Relaxed structures: TaNb2N3

In TaNb2N3, a fraction x of the Ta atoms was replaced by V. Every composition used one cell of 12 atoms with 2 of these sites, and the atoms and the lattice relaxed.

TaNb2N3 (P-62m), relaxed in r2SCAN (VASP):
{"group": "P-62m", "cell": {"a": 5.109, "c": 2.88}, "sites": [["N", "3f", 0, 0.6714, 0], ["Nb", "2d", "1/3", "2/3", 0.5], ["Ta", "1b", 0, 0, 0.5]]}

TaVNb4N6 (P-62m), relaxed in PBEsol (VASP):
{"group": "P-62m", "cell": {"a": 5.028, "c": 5.643}, "sites": [["N", "6i", 0, 0.3266, 0.2456], ["Nb", "2c", "1/3", "2/3", 0], ["Nb", "2d", "1/3", "2/3", 0.5], ["Ta", "1b", 0, 0, 0.5], ["V", "1a", 0, 0, 0]]}

VNb2N3 (P-62m), relaxed in r2SCAN (VASP):
{"group": "P-62m", "cell": {"a": 4.999, "c": 2.807}, "sites": [["N", "3f", 0, 0.6763, 0], ["Nb", "2d", "1/3", "2/3", 0.5], ["V", "1b", 0, 0, 0.5]]}

VNb2N3 (P-62m), relaxed in PBEsol (VASP):
{"group": "P-62m", "cell": {"a": 4.966, "c": 2.787}, "sites": [["N", "3f", 0, 0.6778, 0], ["Nb", "2d", "1/3", "2/3", 0.5], ["V", "1b", 0, 0, 0.5]]}
